Relaxed structures from a DFT study of P on Ge's site in GeSe2 (I-42d)

They can include metastable forms and reference structures, such as a clean host or a free molecule. Learned potentials proposed many of the starting structures, and made any amorphous part.

A periodic cell (Ge15PSe32, charge +1), relaxed in DD-RSH-CAM:
48
Lattice="-11.5864 0 0 0 -11.5864 0 -5.7932 -5.7932 9.6418" pbc="T T T"
Ge -5.794 -5.789 0
Se -10.263 -10.226 1.13
Se -1.333 -1.377 1.127
Se -4.371 -10.139 1.188
Se -7.214 -7.241 1.202
Se -1.447 -7.245 1.179
Se -4.375 -4.352 1.215
Se -10.142 -4.347 1.194
Se -7.217 -1.45 1.185
Ge -11.659 -8.697 2.408
Ge -5.795 -8.693 2.396
Ge -11.515 -2.886 2.413
Ge -5.788 -2.883 2.398
Se -10.12 -7.318 3.531
Se -13.047 -4.268 3.543
Se -4.323 -13.029 3.567
Se -7.244 -10.135 3.58
Se -4.35 -7.273 3.61
Se -7.224 -4.305 3.619
Se -10.117 -13.045 3.652
Se -13.043 -10.12 3.662
Ge -8.656 -14.479 4.842
Ge -2.895 -14.443 4.794
Ge -8.691 -8.725 4.792
Ge -2.933 -8.69 4.843
Se -13.068 -13.03 6.034
Se -10.105 -10.154 6.018
Se -7.265 -7.254 5.978
Se -4.33 -4.33 5.97
Se -7.248 -13.058 6.081
Se -4.342 -10.134 6.058
Se -13.115 -7.26 6.105
Se -10.07 -4.329 6.085
Ge -14.487 -11.581 7.246
Ge -8.683 -11.584 7.246
Ge -8.69 -5.859 7.221
Ge -14.492 -5.716 7.224
Se -10.137 -13.001 8.438
Se -13.026 -10.16 8.431
Se -7.235 -10.154 8.445
Se -10.136 -7.238 8.45
Se -7.158 -16.052 8.499
Se -13.037 -15.928 8.451
Se -15.923 -13.01 8.457
Se -16.013 -7.12 8.501
Ge -5.793 -11.583 9.64
Ge -11.589 -5.791 9.635
P -5.799 -5.799 9.637

A periodic cell (Ge15PSe32, net moment 1 μB), relaxed in DD-RSH-CAM:
48
Lattice="-11.5864 0 0 0 -11.5864 0 -5.7932 -5.7932 9.6418" pbc="T T T"
Ge -5.798 -11.587 0.004
P -11.579 -11.601 0.201
Se -10.087 -9.908 1.029
Se -1.514 -1.667 1.043
Se -4.374 -10.147 1.208
Se -7.214 -7.246 1.174
Se -1.421 -7.209 1.206
Se -10.18 -4.381 1.216
Se -4.369 -4.337 1.187
Se -7.219 -1.448 1.206
Ge -5.788 -8.672 2.396
Ge -11.533 -8.633 2.377
Ge -11.652 -2.953 2.388
Ge -5.798 -2.905 2.4
Se -10.195 -13.094 3.578
Se -4.353 -13.079 3.619
Se -12.973 -10.082 3.58
Se -7.225 -10.079 3.624
Se -4.312 -7.251 3.57
Se -7.263 -4.332 3.58
Se -10.149 -7.218 3.669
Se -13.039 -4.366 3.678
Ge -8.685 -8.664 4.822
Ge -2.876 -8.681 4.782
Ge -8.704 -2.902 4.785
Ge -2.913 -2.916 4.828
Se -13.082 -13.032 6.012
Se -7.273 -13.049 5.979
Se -10.099 -10.143 5.999
Se -4.308 -10.114 5.984
Se -7.24 -7.259 6.057
Se -13.109 -7.246 6.085
Se -10.045 -4.34 6.104
Se -4.354 -4.337 6.05
Ge -14.488 -11.562 7.208
Ge -8.686 -11.603 7.196
Ge -14.536 -5.775 7.277
Ge -8.632 -5.816 7.294
Se -13.031 -15.955 8.429
Se -15.928 -12.993 8.398
Se -10.141 -13.004 8.414
Se -13.026 -10.155 8.413
Se -7.235 -10.177 8.381
Se -10.138 -7.22 8.444
Se -7.123 -16.068 8.588
Se -16.018 -7.117 8.581
Ge -11.584 -11.579 9.622
Ge -5.798 -11.586 9.612

A periodic cell (Ge15PSe32, charge -1), relaxed in DD-RSH-CAM:
48
Lattice="-11.5864 0 0 0 -11.5864 0 -5.7932 -5.7932 9.6418" pbc="T T T"
P -11.59 -11.606 0.441
Se -9.925 -9.678 0.962
Se -1.642 -1.862 0.959
Se -7.247 -7.269 1.123
Se -4.342 -4.309 1.135
Se -4.391 -10.145 1.209
Se -1.385 -7.195 1.223
Se -10.215 -4.399 1.234
Se -7.212 -1.452 1.207
Ge -11.408 -8.591 2.34
Ge -5.815 -8.666 2.382
Ge -11.761 -2.986 2.355
Ge -5.776 -2.91 2.385
Se -10.237 -13.129 3.52
Se -12.925 -10.055 3.493
Se -4.309 -7.242 3.516
Se -7.263 -4.347 3.528
Se -4.36 -13.106 3.657
Se -7.225 -10.047 3.667
Se -10.191 -7.166 3.797
Se -13.017 -4.409 3.779
Ge -2.84 -8.674 4.705
Ge -8.729 -2.921 4.724
Ge -8.686 -8.624 4.861
Ge -14.506 -2.95 4.864
Se -7.299 -13.054 5.901
Se -4.276 -10.101 5.908
Se -13.088 -13.03 6.008
Se -10.097 -10.142 6.002
Se -7.216 -7.268 6.119
Se -13.158 -7.234 6.08
Se -9.997 -4.358 6.115
Se -4.381 -4.33 6.108
Ge -8.692 -11.635 7.168
Ge -14.484 -11.531 7.178
Ge -14.606 -5.813 7.343
Ge -8.567 -5.786 7.362
Se -15.921 -12.967 8.347
Se -7.242 -10.206 8.332
Se -13.029 -15.978 8.396
Se -10.148 -13.017 8.41
Se -13.018 -10.145 8.407
Se -10.137 -7.204 8.423
Se -7.087 -16.087 8.697
Se -16.051 -7.104 8.696
Ge -11.584 -11.58 9.625
Ge -5.798 -11.589 9.591
Ge -11.595 -5.796 9.635

A periodic cell (Ge15PSe32, net moment 1 μB), relaxed in r2SCAN+rVV10:
48
Lattice="-11.5864 0 0 0 -11.5864 0 -5.7932 -5.7932 9.6418" pbc="T T T"
Ge -5.791 -11.578 0.022
Ge -5.788 -5.795 0.029
Ge -0.001 -5.79 0
Se -10.255 -10.246 1.05
Se -1.359 -1.363 1.061
Se -7.225 -7.243 1.234
Se -1.451 -7.241 1.202
Se -4.346 -4.355 1.235
Se -10.142 -4.346 1.211
Se -7.208 -1.448 1.244
Se -4.37 -10.139 1.257
Ge -11.603 -8.74 2.352
Ge -5.768 -2.891 2.443
Ge -11.58 -2.849 2.36
Ge -5.813 -8.701 2.458
Se -10.128 -7.304 3.545
Se -10.128 -13.014 3.574
Se -4.318 -13.04 3.646
Se -13.036 -10.152 3.6
Se -4.343 -7.257 3.633
Se -13.036 -4.295 3.567
Se -7.235 -4.323 3.635
Se -7.264 -10.136 3.668
Ge -8.714 -14.471 4.808
Ge -14.463 -8.696 4.821
Ge -14.479 -14.497 4.852
Ge -8.694 -8.672 4.855
Se -7.277 -13.033 6.024
Se -4.314 -10.15 6.025
Se -12.998 -7.232 5.971
Se -10.178 -4.34 5.964
Se -13.025 -13.072 6.07
Se -10.142 -10.113 6.06
Se -7.283 -7.18 6.066
Se -4.298 -4.397 6.07
Ge -14.469 -11.596 7.239
Ge -8.7 -11.579 7.242
Ge -14.43 -5.85 7.271
Ge -8.751 -5.73 7.258
Se -13.001 -15.935 8.429
Se -15.938 -13.023 8.438
Se -13.022 -10.16 8.445
Se -7.233 -10.143 8.433
Se -10.171 -7.228 8.429
Se -10.138 -13.019 8.453
Se -7.454 -15.852 8.588
Se -15.702 -7.328 8.607
P -5.807 -5.803 9.445
